Relaxed structures: ZrTi3N4

In ZrTi3N4, one Ti atom in 12 (site 1 of 2) was replaced by Hf or Bi. All runs used one cell of 32 atoms, in which the atoms and the lattice relaxed.

Hf substituting for Ti (site 1 of 2) in ZrTi3N4 (Pmmm), 1 in 12, relaxed in r2SCAN (VASP):
{"group": "Fmm2", "cell": {"a": 8.74, "b": 12.318, "c": 12.333}, "sites": [["Hf", "4a", 0, 0, 0.37], ["N", "8b", 0.25, 0.25, 0.1313], ["N", "8b", 0.25, 0.25, 0.3691], ["N", "8c", 0, 0.1247, 0.75], ["N", "8c", 0, 0.1249, 0.9996], ["N", "8c", 0, 0.1255, 0.5006], ["N", "8c", 0, 0.1267, 0.2485], ["N", "8d", 0.2482, 0, 0.8695], ["N", "8d", 0.2498, 0, 0.6312], ["Ti", "4a", 0, 0, 0.1258], ["Ti", "4a", 0, 0, 0.6332], ["Ti", "4a", 0, 0, 0.8697], ["Ti", "8c", 0, 0.2464, 0.8696], ["Ti", "8c", 0, 0.2498, 0.6304], ["Ti", "16e", 0.2442, 0.1267, 0.7489], ["Zr", "16e", 0.2481, 0.126, 0.0015]]}

Hf substituting for Ti (site 1 of 2) in ZrTi3N4 (Pmmm), 1 in 12, relaxed in PBEsol (VASP):
{"group": "Fmm2", "cell": {"a": 8.675, "b": 12.221, "c": 12.241}, "sites": [["Hf", "4a", 0, 0, 0.3707], ["N", "8b", 0.25, 0.25, 0.1318], ["N", "8b", 0.25, 0.25, 0.3687], ["N", "8c", 0, 0.1248, 0.7499], ["N", "8c", 0, 0.1249, 0.9997], ["N", "8c", 0, 0.1262, 0.5012], ["N", "8c", 0, 0.1271, 0.2479], ["N", "8d", 0.247, 0, 0.8691], ["N", "8d", 0.2499, 0, 0.6316], ["Ti", "4a", 0, 0, 0.1262], ["Ti", "4a", 0, 0, 0.6325], ["Ti", "4a", 0, 0, 0.8701], ["Ti", "8c", 0, 0.2469, 0.8698], ["Ti", "8c", 0, 0.2496, 0.6298], ["Ti", "16e", 0.2452, 0.1264, 0.7491], ["Zr", "16e", 0.2483, 0.1259, 0.0013]]}

Bi substituting for Ti (site 1 of 2) in ZrTi3N4 (Pmmm), 1 in 12, relaxed in r2SCAN (VASP):
{"group": "Fmm2", "cell": {"a": 8.836, "b": 12.441, "c": 12.449}, "sites": [["Bi", "4a", 0, 0, 0.3673], ["N", "8b", 0.25, 0.25, 0.1308], ["N", "8b", 0.25, 0.25, 0.3692], ["N", "8c", 0, 0.1241, 0.9992], ["N", "8c", 0, 0.1247, 0.7504], ["N", "8c", 0, 0.1333, 0.2419], ["N", "8c", 0, 0.1334, 0.5086], ["N", "8d", 0.2344, 0, 0.8704], ["N", "8d", 0.2496, 0, 0.6316], ["Ti", "4a", 0, 0, 0.1174], ["Ti", "4a", 0, 0, 0.6359], ["Ti", "4a", 0, 0, 0.8677], ["Ti", "8c", 0, 0.2408, 0.8724], ["Ti", "8c", 0, 0.248, 0.6312], ["Ti", "16e", 0.2371, 0.1294, 0.7473], ["Zr", "16e", 0.2467, 0.1268, 0.0028]]}

Bi substituting for Ti (site 1 of 2) in ZrTi3N4 (Pmmm), 1 in 12, relaxed in PBEsol (VASP):
{"group": "Fmm2", "cell": {"a": 8.768, "b": 12.338, "c": 12.352}, "sites": [["Bi", "4a", 0, 0, 0.3684], ["N", "8b", 0.25, 0.25, 0.1313], ["N", "8b", 0.25, 0.25, 0.3688], ["N", "8c", 0, 0.1242, 0.9993], ["N", "8c", 0, 0.1247, 0.7502], ["N", "8c", 0, 0.1329, 0.5085], ["N", "8c", 0, 0.1333, 0.2423], ["N", "8d", 0.2345, 0, 0.8694], ["N", "8d", 0.25, 0, 0.1321], ["Ti", "4a", 0, 0, 0.1178], ["Ti", "4a", 0, 0, 0.6358], ["Ti", "4a", 0, 0, 0.8696], ["Ti", "8c", 0, 0.241, 0.872], ["Ti", "8c", 0, 0.2489, 0.63], ["Ti", "16e", 0.2376, 0.1291, 0.7474], ["Zr", "16e", 0.2469, 0.1269, 0.0028]]}
